Relaxed structures: RhZn15

One point defect at a time was put into RhZn15: Zn vacancy (site 1 of 5); C interstitial; B interstitial. The perfect cell has 48 atoms. Its lattice was held, and the atoms relaxed.

RhZn15 (P312), relaxed in r2SCAN:
{"group": "P312", "cell": {"a": 5.467, "c": 8.573}, "sites": [["Rh", "1a", 0, 0, 0], ["Zn", "1b", 0, 0, 0.5], ["Zn", "2i", "2/3", "1/3", 0.2563], ["Zn", "3j", 0.5025, 0.005, 0], ["Zn", "3k", 0.0026, 0.5013, 0.5], ["Zn", "6l", 0.165, 0.3312, 0.2478]]}

RhZn15 (P312), relaxed in PBEsol:
{"group": "P312", "cell": {"a": 5.442, "c": 8.542}, "sites": [["Rh", "1a", 0, 0, 0], ["Zn", "1b", 0, 0, 0.5], ["Zn", "2i", "2/3", "1/3", 0.2565], ["Zn", "3j", 0.5026, 0.0051, 0], ["Zn", "3k", 0.0027, 0.5014, 0.5], ["Zn", "6l", 0.1651, 0.3314, 0.2479]]}

A neutral Zn vacancy (site 1 of 5) in RhZn15 (P312), 48-atom cell, relaxed in r2SCAN:
{"group": "R32", "cell": {"a": 9.469, "c": 25.72}, "sites": [["Rh", "3a", 0, 0, 0], ["Rh", "6c", 0, 0, 0.3354], ["Zn", "6c", 0, 0, 0.1668], ["Zn", "9d", 0, 0.4991, 0], ["Zn", "9e", 0, 0.4983, 0.5], ["Zn", "18f", 0.0004, 0.3286, 0.4192], ["Zn", "18f", 0.0005, 0.4976, 0.6668], ["Zn", "18f", 0.0005, 0.8361, 0.4176], ["Zn", "18f", 0.0029, 0.8371, 0.7488], ["Zn", "18f", 0.0034, 0.8367, 0.9172], ["Zn", "18f", 0.007, 0.5067, 0.1668]]}

A neutral Zn vacancy (site 1 of 5) in RhZn15 (P312), 48-atom cell, relaxed in PBEsol:
{"group": "R32", "cell": {"a": 9.426, "c": 25.627}, "sites": [["Rh", "3b", 0, 0, 0.5], ["Rh", "6c", 0, 0, 0.1649], ["Zn", "6c", 0, 0, 0.3332], ["Zn", "9d", 0, 0.4991, 0], ["Zn", "9e", 0, 0.4989, 0.5], ["Zn", "18f", 0.0002, 0.4975, 0.1669], ["Zn", "18f", 0.0003, 0.3295, 0.9192], ["Zn", "18f", 0.0006, 0.8366, 0.9176], ["Zn", "18f", 0.0024, 0.8364, 0.2489], ["Zn", "18f", 0.0028, 0.836, 0.4172], ["Zn", "18f", 0.0074, 0.5066, 0.6667]]}

A neutral C interstitial in RhZn15 (P312), 48-atom cell, relaxed in r2SCAN:
{"group": "R3", "cell": {"a": 9.469, "c": 25.72}, "sites": [["C", "3a", 0, 0, 0.5418], ["Rh", "9b", 0.002, 0.3343, 0.664], ["Zn", "9b", 0.0003, 0.3455, 0.4966], ["Zn", "9b", 0.0011, 0.6672, 0.7485], ["Zn", "9b", 0.0011, 0.1718, 0.4126], ["Zn", "9b", 0.0014, 0.1781, 0.5849], ["Zn", "9b", 0.003, 0.1682, 0.7467], ["Zn", "9b", 0.003, 0.8331, 0.9979], ["Zn", "9b", 0.0069, 0.1703, 0.2476], ["Zn", "9b", 0.0071, 0.8377, 0.1637], ["Zn", "9b", 0.0186, 0.6845, 0.9133], ["Zn", "9b", 0.1613, 0.6675, 0.1603], ["Zn", "9b", 0.1624, 0.6686, 0.3325], ["Zn", "9b", 0.1668, 0.1651, 0.3311], ["Zn", "9b", 0.1683, 0.0034, 0.0797], ["Zn", "9b", 0.1693, 0.1629, 0.8308], ["Zn", "9b", 0.1699, 0.0074, 0.9147]]}

A neutral C interstitial in RhZn15 (P312), 48-atom cell, relaxed in PBEsol:
{"group": "R3", "cell": {"a": 9.426, "c": 25.627}, "sites": [["C", "3a", 0, 0, 0.4583], ["Rh", "9b", 0.0005, 0.3321, 0.0026], ["Zn", "9b", 0.0003, 0.6656, 0.5848], ["Zn", "9b", 0.0004, 0.8272, 0.5063], ["Zn", "9b", 0.0009, 0.6513, 0.4202], ["Zn", "9b", 0.0013, 0.8344, 0.6689], ["Zn", "9b", 0.0017, 0.8295, 0.3344], ["Zn", "9b", 0.0029, 0.168, 0.9203], ["Zn", "9b", 0.0057, 0.8371, 0.1691], ["Zn", "9b", 0.0061, 0.1692, 0.0853], ["Zn", "9b", 0.0111, 0.3336, 0.8367], ["Zn", "9b", 0.1561, 0.4883, 0.0819], ["Zn", "9b", 0.1629, 0.4955, 0.2539], ["Zn", "9b", 0.166, 0.6692, 0.6689], ["Zn", "9b", 0.168, 0.0026, 0.2533], ["Zn", "9b", 0.1688, 0.1625, 0.8363], ["Zn", "9b", 0.1693, 0.0055, 0.7524]]}

A neutral B interstitial in RhZn15 (P312), 48-atom cell, relaxed in r2SCAN:
49
Lattice="0 9.4689 0 8.2003 -4.7344 0 2.7334 -4.7344 -8.5734" pbc="T T T"
Zn 4.054 -2.28 -8.551
Rh 5.467 0.026 -8.554
Zn 9.559 -7.067 -8.539
Rh 8.177 -4.757 -8.543
Zn 10.897 -4.747 -8.547
Zn 9.473 -2.369 -8.542
Zn 6.829 -2.325 -8.54
Zn 8.169 -0.01 -8.539
Zn 6.798 2.385 -8.54
Zn 5.582 -4.634 -8.402
Zn 4.082 2.217 -8.413
Zn 8.164 -6.287 -6.418
Zn 4.024 -3.924 -6.422
Zn 6.851 -3.912 -6.366
Zn 9.537 -3.93 -6.432
Zn 2.689 -1.556 -6.365
Zn 8.16 -1.56 -6.355
Zn 5.435 -1.55 -6.43
Zn 4.095 0.76 -6.374
Zn 6.796 0.794 -6.419
Zn 9.528 0.801 -6.423
Zn 2.694 3.199 -6.424
Zn 5.447 3.177 -6.32
Zn 5.428 -4.694 -4.259
Zn 8.159 -4.714 -4.283
Zn 4.104 -2.367 -4.31
Zn 6.777 -2.344 -4.262
Zn 9.552 -2.321 -4.293
Zn 2.698 0.05 -4.297
Zn 8.166 0.02 -4.265
Zn 4.061 2.38 -4.252
Zn 6.786 2.356 -4.281
Zn 9.508 2.364 -4.301
Zn 2.697 4.753 -4.271
Zn 5.439 0.022 -4.247
Zn 2.822 -1.629 -2.308
Zn 8.14 -1.563 -2.172
Zn 1.324 0.949 -2.209
Zn 8.039 3.115 -2.2
Zn 5.427 3.2 -2.163
Zn 6.762 -3.901 -2.12
Zn 5.438 -1.544 -2.096
Zn 4.128 0.827 -2.09
Zn 6.811 0.785 -2.09
Zn 2.73 3.175 -2.098
Zn 1.345 5.475 -2.11
Zn 4.054 5.528 -2.1
B 1.426 -0.819 -1.059
Rh 8.149 -4.696 -0.033

A neutral B interstitial in RhZn15 (P312), 48-atom cell, relaxed in PBEsol:
49
Lattice="0 9.4261 0 8.1632 -4.713 0 2.7211 -4.713 -8.5424" pbc="T T T"
Zn 9.515 -7.036 -8.51
Rh 8.144 -4.731 -8.512
Zn 10.849 -4.727 -8.516
Zn 9.434 -2.354 -8.51
Zn 4.035 -2.275 -8.521
Zn 6.8 -2.316 -8.508
Rh 5.441 0.022 -8.523
Zn 8.131 -0.008 -8.509
Zn 6.758 2.38 -8.513
Zn 5.553 -4.616 -8.367
Zn 4.061 2.212 -8.379
Zn 8.126 -6.26 -6.396
Zn 4.008 -3.908 -6.399
Zn 9.496 -3.912 -6.407
Zn 5.412 -1.545 -6.407
Zn 6.767 0.793 -6.397
Zn 9.486 0.798 -6.399
Zn 2.682 3.185 -6.4
Zn 6.821 -3.895 -6.341
Zn 2.678 -1.55 -6.34
Zn 8.124 -1.551 -6.33
Zn 4.077 0.754 -6.349
Zn 5.417 3.162 -6.294
Zn 8.125 -4.695 -4.264
Zn 4.091 -2.36 -4.299
Zn 9.509 -2.309 -4.279
Zn 2.684 0.048 -4.279
Zn 6.754 2.345 -4.268
Zn 9.463 2.357 -4.285
Zn 2.685 4.733 -4.254
Zn 5.405 -4.674 -4.242
Zn 6.749 -2.334 -4.246
Zn 5.413 0.02 -4.231
Zn 8.13 0.025 -4.25
Zn 4.04 2.366 -4.235
Zn 2.816 -1.628 -2.307
Zn 8.107 -1.549 -2.167
Zn 1.316 0.948 -2.201
Zn 8 3.101 -2.192
Zn 5.399 3.18 -2.157
Zn 6.734 -3.884 -2.114
Zn 5.417 -1.539 -2.088
Zn 4.098 0.816 -2.08
Zn 6.777 0.783 -2.084
Zn 2.715 3.163 -2.092
Zn 1.34 5.464 -2.1
Zn 4.04 5.501 -2.093
B 1.424 -0.816 -1.064
Rh 8.107 -4.674 -0.03
